HfZrTa2Se8 (C2/m)

The starting structure is that of HfSe2 (P-3m1), with 1/2 of the Hf replaced by Ta and 1/4 of the Hf replaced by Zr in one ordered arrangement.

We optimised the atoms and lattice with plane-wave r2SCAN+D3(BJ) in our DFT code, keeping the symmetry. For comparison we relaxed it with rVV10 (our DFT code).

Computing times, on virtual CPUs of a shared Intel Xeon server
Method | k-points | One run
r2SCAN+D3(BJ) (our DFT code) | 9×9×9 | 1.8 min on 12 CPUs
r2SCAN+D3(BJ) (VASP) | 9×9×9 | not given
rVV10 (our DFT code) | 9×9×9 | 4.2 min on 8 CPUs
r2SCAN (our DFT code) | 9×9×9 | 2.8 min on 4 CPUs
One run is the wall time to compute the 12-atom cell from scratch, at fixed geometry with those k-points, plus any analysis of its bands, orbitals and charges, which differs between methods.

The density of states is a broadened average over interpolated bands, and can be 20% or more from the value at the Fermi level itself. The k-mesh alone can make changes of about 3% in the density of states, so its trend here is hardly resolved.

The crystal is monoclinic, C2/m (No. 12), with a = 13.963 Å, b = 3.607 Å, c = 12.570 Å, β = 116.9°. Its sites are Se 4i (0.1258, 0, 0.7340), 4i (0.1304, 0, 0.2359), 4i (0.3724, 0, 0.5231), 4i (0.3686, 0, 0.0222); Zr 2a (0, 0, 0); Hf 2c (0, 0, 1/2); Ta 4i (0.5007, 0, 0.2453).

Method | Formation energy (eV/atom) | Volume per atom (Å³) | Density of states within 0.4 eV of E_F (states/eV per atom)
r2SCAN+D3(BJ) | −1.210 | 23.51 | 0.36
rVV10 | −0.987 | 24.20 | 0.40

It has no band gap in r2SCAN+D3(BJ), and the states at the Fermi level are mainly Ta d and Se p.